Relaxed structures: SrNiGe2

One point defect at a time was put into SrNiGe2: Ni-on-Ge antisite (site 2 of 3); Ge vacancy (site 3 of 3); Ni interstitial. The perfect cell has 32 atoms. Its lattice was held, and the atoms relaxed.

SrNiGe2 (P2/m), relaxed in r2SCAN:
{"group": "P2/m", "cell": {"a": 4.146, "b": 4.442, "c": 8.872, "beta": 103.51}, "sites": [["Ge", "1a", 0, 0, 0], ["Ge", "1e", 0.5, 0.5, 0], ["Ge", "2n", 0.2076, 0.5, 0.4155], ["Ni", "2n", 0.0707, 0.5, 0.1416], ["Sr", "2m", 0.3558, 0, 0.7114]]}

SrNiGe2 (P2/m), relaxed in PBEsol:
{"group": "P2/m", "cell": {"a": 4.133, "b": 4.372, "c": 8.821, "beta": 103.55}, "sites": [["Ge", "1a", 0, 0, 0], ["Ge", "1e", 0.5, 0.5, 0], ["Ge", "2n", 0.2076, 0.5, 0.4152], ["Ni", "2n", 0.0714, 0.5, 0.1427], ["Sr", "2m", 0.3557, 0, 0.7115]]}

SrNiGe2 (P2/m), relaxed in r2SCAN+rVV10:
{"group": "P2/m", "cell": {"a": 4.134, "b": 4.411, "c": 8.844, "beta": 103.52}, "sites": [["Ge", "1a", 0, 0, 0], ["Ge", "1e", 0.5, 0.5, 0], ["Ge", "2n", 0.2079, 0.5, 0.4156], ["Ni", "2n", 0.071, 0.5, 0.1419], ["Sr", "2m", 0.3556, 0, 0.7113]]}

A neutral Ni-on-Ge antisite (site 2 of 3) in SrNiGe2 (P2/m), 32-atom cell, relaxed in r2SCAN:
{"group": "C2/m", "cell": {"a": 16.585, "b": 8.884, "c": 10.635, "beta": 125.79}, "sites": [["Ge", "2b", 0, 0.5, 0], ["Ge", "4i", 0.0299, 0, 0.4158], ["Ge", "4i", 0.0299, 0.5, 0.4144], ["Ge", "4i", 0.2173, 0.5, 0.5844], ["Ge", "4i", 0.22, 0, 0.586], ["Ge", "4i", 0.2462, 0.5, 0.0001], ["Ge", "8j", 0.1117, 0.2283, 0], ["Ni", "2a", 0, 0, 0], ["Ni", "4i", 0.0714, 0.5, 0.8606], ["Ni", "4i", 0.0768, 0, 0.8566], ["Ni", "4i", 0.1754, 0.5, 0.1386], ["Ni", "4i", 0.1845, 0, 0.1432], ["Sr", "8j", 0.11, 0.2469, 0.2933], ["Sr", "8j", 0.1431, 0.25, 0.7152]]}

A neutral Ni-on-Ge antisite (site 2 of 3) in SrNiGe2 (P2/m), 32-atom cell, relaxed in PBEsol:
{"group": "C2/m", "cell": {"a": 16.531, "b": 8.745, "c": 10.582, "beta": 125.86}, "sites": [["Ge", "2b", 0, 0.5, 0], ["Ge", "4i", 0.0297, 0, 0.4151], ["Ge", "4i", 0.0298, 0.5, 0.4139], ["Ge", "4i", 0.2175, 0.5, 0.5849], ["Ge", "4i", 0.2202, 0, 0.5863], ["Ge", "4i", 0.2463, 0.5, 0.0001], ["Ge", "8j", 0.1123, 0.234, 0.0001], ["Ni", "2a", 0, 0, 0], ["Ni", "4i", 0.0708, 0.5, 0.8591], ["Ni", "4i", 0.0766, 0, 0.8566], ["Ni", "4i", 0.1761, 0.5, 0.1403], ["Ni", "4i", 0.1842, 0, 0.1432], ["Sr", "8j", 0.1097, 0.2461, 0.2924], ["Sr", "8j", 0.1431, 0.2499, 0.7151]]}

A neutral Ni-on-Ge antisite (site 2 of 3) in SrNiGe2 (P2/m), 32-atom cell, relaxed in r2SCAN+rVV10:
{"group": "C2/m", "cell": {"a": 16.536, "b": 8.822, "c": 10.602, "beta": 125.8}, "sites": [["Ge", "2b", 0, 0.5, 0], ["Ge", "4i", 0.0299, 0, 0.4158], ["Ge", "4i", 0.03, 0.5, 0.4144], ["Ge", "4i", 0.2174, 0.5, 0.5844], ["Ge", "4i", 0.22, 0, 0.5859], ["Ge", "4i", 0.2463, 0.5, 0.0002], ["Ge", "8j", 0.1122, 0.2309, 0], ["Ni", "2a", 0, 0, 0], ["Ni", "4i", 0.0713, 0.5, 0.8602], ["Ni", "4i", 0.0766, 0, 0.8567], ["Ni", "4i", 0.1756, 0.5, 0.1391], ["Ni", "4i", 0.1842, 0, 0.143], ["Sr", "8j", 0.1098, 0.2467, 0.2928], ["Sr", "8j", 0.1431, 0.25, 0.715]]}

A neutral Ge vacancy (site 3 of 3) in SrNiGe2 (P2/m), 32-atom cell, relaxed in r2SCAN:
31
Lattice="0 0 8.8844 8.2926 0 -4.4422 2.0731 8.6262 -4.4422" pbc="T T T"
Sr 4.147 6.084 -4.357
Sr 8.29 6.157 -4.448
Ge 6.242 0.009 -2.221
Ni 4.148 1.01 -2.221
Ni 8.333 1.277 -2.221
Ge 8.357 3.646 -2.221
Ge 2.003 5.033 -2.221
Ge 6.297 5.029 -2.221
Ni 2.03 7.419 -2.221
Ni 6.273 7.413 -2.221
Sr 2.101 2.535 -0.084
Sr 6.194 2.51 -0.079
Sr 4.147 6.084 -0.085
Ge 0.036 0.026 0.02
Ge 4.107 0 0.037
Sr 8.29 6.157 0.006
Ge 2.07 0.007 2.221
Ge 6.23 0.033 2.221
Ni 4.135 1.243 2.221
Ni 8.273 1.25 2.221
Ge 4.137 3.585 2.221
Ge 8.232 3.619 2.221
Ge 6.176 4.989 2.221
Ge 2.109 5.059 2.221
Ni 6.19 7.287 2.221
Ni 2.084 7.428 2.221
Ge 4.124 8.6 2.221
Ge 0.036 0.026 4.422
Ge 4.107 0 4.405
Sr 2.101 2.535 4.527
Sr 6.194 2.51 4.521

A neutral Ge vacancy (site 3 of 3) in SrNiGe2 (P2/m), 32-atom cell, relaxed in PBEsol:
31
Lattice="0 0 8.7445 8.2656 0 -4.3723 2.0664 8.576 -4.3723" pbc="T T T"
Sr 8.264 6.12 -4.376
Ge 6.17 8.569 -4.353
Sr 4.133 6.055 -4.296
Ge 6.21 0.005 -2.186
Ni 4.131 1.063 -2.186
Ni 8.299 1.269 -2.186
Ge 8.324 3.612 -2.186
Ge 2.009 5.005 -2.186
Ge 6.263 5 -2.186
Ni 2.029 7.363 -2.186
Ni 6.241 7.356 -2.186
Sr 2.099 2.512 -0.082
Sr 6.169 2.493 -0.076
Sr 4.133 6.055 -0.077
Ge 0.029 0.023 0.014
Sr 8.264 6.12 0.004
Ge 6.17 8.569 -0.019
Ge 2.065 0.008 2.186
Ge 6.205 0.03 2.186
Ni 4.122 1.24 2.186
Ni 8.253 1.248 2.186
Ge 4.124 3.561 2.186
Ge 8.212 3.59 2.186
Ge 2.101 5.032 2.186
Ge 6.159 4.97 2.186
Ni 6.177 7.258 2.186
Ni 2.077 7.375 2.186
Ge 4.121 8.548 2.186
Ge 0.029 0.023 4.358
Sr 6.169 2.493 4.449
Sr 2.099 2.512 4.454

A neutral Ge vacancy (site 3 of 3) in SrNiGe2 (P2/m), 32-atom cell, relaxed in r2SCAN+rVV10:
31
Lattice="0 0 8.8215 8.2681 0 -4.4108 2.067 8.5995 -4.4108" pbc="T T T"
Sr 8.266 6.136 -4.416
Ge 6.161 8.597 -4.381
Sr 4.135 6.062 -4.326
Ge 6.219 0.007 -2.205
Ni 4.135 1.027 -2.205
Ni 8.306 1.271 -2.205
Ge 8.332 3.632 -2.205
Ge 2.002 5.015 -2.205
Ge 6.273 5.01 -2.205
Ni 2.025 7.394 -2.205
Ni 6.252 7.387 -2.205
Sr 2.098 2.528 -0.085
Sr 6.173 2.504 -0.08
Sr 4.135 6.062 -0.084
Ge 0.038 0.025 0.017
Sr 8.266 6.136 0.005
Ge 6.161 8.597 -0.03
Ge 2.065 0.008 2.205
Ge 6.21 0.033 2.205
Ni 4.124 1.24 2.205
Ni 8.25 1.247 2.205
Ge 4.126 3.574 2.205
Ge 8.208 3.607 2.205
Ge 2.102 5.042 2.205
Ge 6.159 4.976 2.205
Ni 6.174 7.27 2.205
Ni 2.076 7.402 2.205
Ge 4.115 8.572 2.205
Ge 0.038 0.025 4.394
Sr 2.098 2.528 4.496
Sr 6.173 2.504 4.491

A neutral Ni interstitial in SrNiGe2 (P2/m), 32-atom cell, relaxed in r2SCAN:
33
Lattice="0 0 8.8844 8.2926 0 -4.4422 2.0731 8.6262 -4.4422" pbc="T T T"
Sr 4.133 6.049 -4.442
Sr 8.232 6.23 -4.442
Ge 5.874 8.592 -4.442
Ge 6.191 0.031 -2.399
Ge 4.102 3.596 -2.283
Ni 4.097 1.244 -2.206
Ni 8.26 1.221 -2.243
Ni 2.059 7.421 -2.233
Ni 6.207 7.445 -2.246
Ge 2.072 5.057 -2.118
Ge 6.211 5.078 -2.093
Ge 8.245 3.576 -2.029
Ge 0.159 0.067 0
Sr 6.023 2.085 0
Sr 1.998 2.601 0
Ni 7.121 4.309 0
Sr 4.189 6.174 0
Sr 8.527 6.339 0
Ge 2.162 8.595 0
Ge 8.245 3.576 2.029
Ge 2.072 5.057 2.118
Ge 6.211 5.078 2.093
Ge 2.045 0.014 2.177
Ni 4.097 1.244 2.206
Ni 8.26 1.221 2.243
Ni 2.059 7.421 2.233
Ni 6.207 7.445 2.246
Ge 4.102 3.596 2.284
Ge 6.191 0.031 2.399
Ge 4.264 0.044 4.442
Sr 2.059 2.46 4.442
Sr 6.251 2.565 4.442
Ge 2.045 0.014 6.707

A neutral Ni interstitial in SrNiGe2 (P2/m), 32-atom cell, relaxed in PBEsol:
33
Lattice="0 0 8.7445 8.2656 0 -4.3723 2.0664 8.576 -4.3723" pbc="T T T"
Sr 4.116 6.029 -4.372
Sr 8.203 6.188 -4.372
Ge 5.87 8.547 -4.372
Ge 6.178 0.028 -2.348
Ge 4.093 3.574 -2.253
Ni 4.09 1.248 -2.175
Ni 8.236 1.223 -2.202
Ni 2.055 7.366 -2.195
Ni 6.193 7.394 -2.21
Ge 2.062 5.028 -2.073
Ge 6.188 5.055 -2.09
Ge 8.219 3.554 -2.005
Ge 0.156 0.061 0
Sr 6.009 2.075 0
Sr 1.991 2.571 0
Ni 7.072 4.293 0
Sr 4.179 6.126 0
Sr 8.494 6.304 0
Ge 2.153 8.544 0
Ge 8.219 3.554 2.005
Ge 2.062 5.028 2.073
Ge 6.188 5.055 2.09
Ge 2.043 0.013 2.18
Ni 4.09 1.248 2.175
Ni 8.236 1.223 2.202
Ni 2.055 7.366 2.195
Ni 6.193 7.394 2.21
Ge 6.178 0.028 2.348
Ge 4.093 3.574 2.253
Ge 4.216 0.043 4.372
Sr 2.045 2.458 4.372
Sr 6.231 2.541 4.372
Ge 2.043 0.013 6.564

A neutral Ni interstitial in SrNiGe2 (P2/m), 32-atom cell, relaxed in r2SCAN+rVV10:
33
Lattice="0 0 8.8215 8.2681 0 -4.4108 2.067 8.5995 -4.4108" pbc="T T T"
Sr 4.12 6.034 -4.411
Sr 8.208 6.207 -4.411
Ge 5.863 8.567 -4.411
Ge 6.175 0.03 -2.379
Ge 4.091 3.585 -2.265
Ni 4.086 1.242 -2.193
Ni 8.237 1.22 -2.225
Ni 2.053 7.396 -2.215
Ni 6.19 7.42 -2.229
Ge 2.066 5.04 -2.103
Ge 6.192 5.062 -2.087
Ge 8.223 3.567 -2.02
Ge 0.15 0.065 0
Sr 6.007 2.084 0
Sr 1.991 2.588 0
Ni 7.098 4.296 0
Sr 4.176 6.151 0
Sr 8.498 6.317 0
Ge 2.157 8.572 0
Ge 8.223 3.567 2.02
Ge 2.066 5.04 2.103
Ge 6.192 5.062 2.087
Ge 2.041 0.013 2.168
Ni 4.086 1.242 2.193
Ni 8.237 1.22 2.225
Ni 2.053 7.396 2.215
Ni 6.19 7.42 2.229
Ge 4.091 3.585 2.265
Ge 6.175 0.03 2.379
Ge 4.244 0.042 4.411
Sr 2.052 2.459 4.411
Sr 6.231 2.558 4.411
Ge 2.041 0.013 6.653
